Relaxed structures: Rh2AgSi

In Rh2AgSi, one Si atom in 8 was replaced by Al, Ga or Ge. All runs used one cell of 32 atoms, in which the atoms and the lattice relaxed.

Rh2AgSi (P4/mmm), relaxed in PBEsol:
{"group": "P4/mmm", "cell": {"a": 2.859, "c": 6.759}, "sites": [["Ag", "1c", 0.5, 0.5, 0], ["Rh", "2g", 0, 0, 0.2957], ["Si", "1d", 0.5, 0.5, 0.5]]}

Rh2AgSi (P4/mmm), relaxed in r2SCAN+D3(BJ):
{"group": "P4/mmm", "cell": {"a": 2.856, "c": 6.771}, "sites": [["Ag", "1c", 0.5, 0.5, 0], ["Rh", "2g", 0, 0, 0.2968], ["Si", "1d", 0.5, 0.5, 0.5]]}

Rh2AgSi (P4/mmm), relaxed in HSE06:
{"group": "P4/mmm", "cell": {"a": 2.869, "c": 6.802}, "sites": [["Ag", "1c", 0.5, 0.5, 0], ["Rh", "2g", 0, 0, 0.2999], ["Si", "1d", 0.5, 0.5, 0.5]]}

Al substituting for Si in Rh2AgSi (P4/mmm), 1 in 8, relaxed in r2SCAN:
{"group": "I4/mmm", "cell": {"a": 8.145, "c": 13.6}, "sites": [["Ag", "4d", 0, 0.5, 0.25], ["Ag", "4e", 0, 0, 0.2482], ["Ag", "8f", 0.25, 0.25, 0.25], ["Al", "2a", 0, 0, 0], ["Rh", "16n", 0, 0.2486, 0.3992], ["Rh", "16n", 0, 0.2553, 0.1027], ["Si", "2b", 0, 0, 0.5], ["Si", "4c", 0, 0.5, 0], ["Si", "8h", 0.2471, 0.2471, 0]]}

Al substituting for Si in Rh2AgSi (P4/mmm), 1 in 8, relaxed in PBEsol:
{"group": "I4/mmm", "cell": {"a": 8.116, "c": 13.461}, "sites": [["Ag", "4d", 0, 0.5, 0.25], ["Ag", "4e", 0, 0, 0.2484], ["Ag", "8f", 0.25, 0.25, 0.25], ["Al", "2a", 0, 0, 0], ["Rh", "16n", 0, 0.2487, 0.3979], ["Rh", "16n", 0, 0.2552, 0.1039], ["Si", "2b", 0, 0, 0.5], ["Si", "4c", 0, 0.5, 0], ["Si", "8h", 0.2472, 0.2472, 0]]}

Al substituting for Si in Rh2AgSi (P4/mmm), 1 in 8, relaxed in r2SCAN+D3(BJ):
{"group": "I4/mmm", "cell": {"a": 8.108, "c": 13.484}, "sites": [["Ag", "4d", 0, 0.5, 0.25], ["Ag", "4e", 0, 0, 0.2483], ["Ag", "8f", 0.25, 0.25, 0.25], ["Al", "2a", 0, 0, 0], ["Rh", "16n", 0, 0.2486, 0.3985], ["Rh", "16n", 0, 0.2551, 0.1033], ["Si", "2b", 0, 0, 0.5], ["Si", "4c", 0, 0.5, 0], ["Si", "8h", 0.2472, 0.2472, 0]]}

Al substituting for Si in Rh2AgSi (P4/mmm), 1 in 8, relaxed in HSE06:
{"group": "I4/mmm", "cell": {"a": 8.147, "c": 13.543}, "sites": [["Ag", "4d", 0, 0.5, 0.25], ["Ag", "4e", 0, 0, 0.248], ["Ag", "8f", 0.25, 0.25, 0.25], ["Al", "2a", 0, 0, 0], ["Rh", "16n", 0, 0.2485, 0.4002], ["Rh", "16n", 0, 0.2556, 0.1016], ["Si", "2b", 0, 0, 0.5], ["Si", "4c", 0, 0.5, 0], ["Si", "8h", 0.2471, 0.2471, 0]]}

Ga substituting for Si in Rh2AgSi (P4/mmm), 1 in 8, relaxed in r2SCAN:
{"group": "I4/mmm", "cell": {"a": 8.158, "c": 13.577}, "sites": [["Ag", "4d", 0, 0.5, 0.25], ["Ag", "4e", 0, 0, 0.2483], ["Ag", "8f", 0.25, 0.25, 0.25], ["Ga", "2a", 0, 0, 0], ["Rh", "16n", 0, 0.2485, 0.399], ["Rh", "16n", 0, 0.256, 0.1027], ["Si", "2b", 0, 0, 0.5], ["Si", "4c", 0, 0.5, 0], ["Si", "8h", 0.2485, 0.2485, 0]]}

Ga substituting for Si in Rh2AgSi (P4/mmm), 1 in 8, relaxed in PBEsol:
{"group": "I4/mmm", "cell": {"a": 8.127, "c": 13.441}, "sites": [["Ag", "4d", 0, 0.5, 0.25], ["Ag", "4e", 0, 0, 0.2485], ["Ag", "8f", 0.25, 0.25, 0.25], ["Ga", "2a", 0, 0, 0], ["Rh", "16n", 0, 0.2486, 0.3977], ["Rh", "16n", 0, 0.2558, 0.1039], ["Si", "2b", 0, 0, 0.5], ["Si", "4c", 0, 0.5, 0], ["Si", "8h", 0.2485, 0.2485, 0]]}

Ga substituting for Si in Rh2AgSi (P4/mmm), 1 in 8, relaxed in r2SCAN+D3(BJ):
{"group": "I4/mmm", "cell": {"a": 8.121, "c": 13.463}, "sites": [["Ag", "4d", 0, 0.5, 0.25], ["Ag", "4e", 0, 0, 0.2484], ["Ag", "8f", 0.25, 0.25, 0.25], ["Ga", "2a", 0, 0, 0], ["Rh", "16n", 0, 0.2485, 0.3983], ["Rh", "16n", 0, 0.2558, 0.1033], ["Si", "2b", 0, 0, 0.5], ["Si", "4c", 0, 0.5, 0], ["Si", "8h", 0.2485, 0.2485, 0]]}

Ga substituting for Si in Rh2AgSi (P4/mmm), 1 in 8, relaxed in HSE06:
{"group": "I4/mmm", "cell": {"a": 8.162, "c": 13.519}, "sites": [["Ag", "4d", 0, 0.5, 0.25], ["Ag", "4e", 0, 0, 0.248], ["Ag", "8f", 0.25, 0.25, 0.25], ["Ga", "2a", 0, 0, 0], ["Rh", "16n", 0, 0.2483, 0.3999], ["Rh", "16n", 0, 0.2567, 0.1017], ["Si", "2b", 0, 0, 0.5], ["Si", "4c", 0, 0.5, 0], ["Si", "8h", 0.2483, 0.2483, 0]]}

Ge substituting for Si in Rh2AgSi (P4/mmm), 1 in 8, relaxed in r2SCAN:
{"group": "I4/mmm", "cell": {"a": 8.15, "c": 13.62}, "sites": [["Ag", "4d", 0, 0.5, 0.25], ["Ag", "4e", 0, 0, 0.2495], ["Ag", "8f", 0.25, 0.25, 0.25], ["Ge", "2a", 0, 0, 0], ["Rh", "16n", 0, 0.2492, 0.3988], ["Rh", "16n", 0, 0.2538, 0.1018], ["Si", "2b", 0, 0, 0.5], ["Si", "4c", 0, 0.5, 0], ["Si", "8h", 0.2489, 0.2489, 0.5]]}

Ge substituting for Si in Rh2AgSi (P4/mmm), 1 in 8, relaxed in PBEsol:
{"group": "I4/mmm", "cell": {"a": 8.118, "c": 13.486}, "sites": [["Ag", "4d", 0, 0.5, 0.25], ["Ag", "4e", 0, 0, 0.2495], ["Ag", "8f", 0.25, 0.25, 0.25], ["Ge", "2a", 0, 0, 0], ["Rh", "16n", 0, 0.2493, 0.3976], ["Rh", "16n", 0, 0.2537, 0.103], ["Si", "2b", 0, 0, 0.5], ["Si", "4c", 0, 0.5, 0], ["Si", "8h", 0.2491, 0.2491, 0.5]]}

Ge substituting for Si in Rh2AgSi (P4/mmm), 1 in 8, relaxed in r2SCAN+D3(BJ):
{"group": "I4/mmm", "cell": {"a": 8.114, "c": 13.501}, "sites": [["Ag", "4d", 0, 0.5, 0.25], ["Ag", "4e", 0, 0, 0.2495], ["Ag", "8f", 0.25, 0.25, 0.25], ["Ge", "2a", 0, 0, 0], ["Rh", "16n", 0, 0.2493, 0.3981], ["Rh", "16n", 0, 0.2537, 0.1025], ["Si", "2b", 0, 0, 0.5], ["Si", "4c", 0, 0.5, 0], ["Si", "8h", 0.249, 0.249, 0.5]]}

Ge substituting for Si in Rh2AgSi (P4/mmm), 1 in 8, relaxed in HSE06:
{"group": "I4/mmm", "cell": {"a": 8.151, "c": 13.56}, "sites": [["Ag", "4d", 0, 0.5, 0.25], ["Ag", "4e", 0, 0, 0.2493], ["Ag", "8f", 0.25, 0.25, 0.25], ["Ge", "2a", 0, 0, 0], ["Rh", "16n", 0, 0.2492, 0.3997], ["Rh", "16n", 0, 0.254, 0.1009], ["Si", "2b", 0, 0, 0.5], ["Si", "4c", 0, 0.5, 0], ["Si", "8h", 0.249, 0.249, 0.5]]}
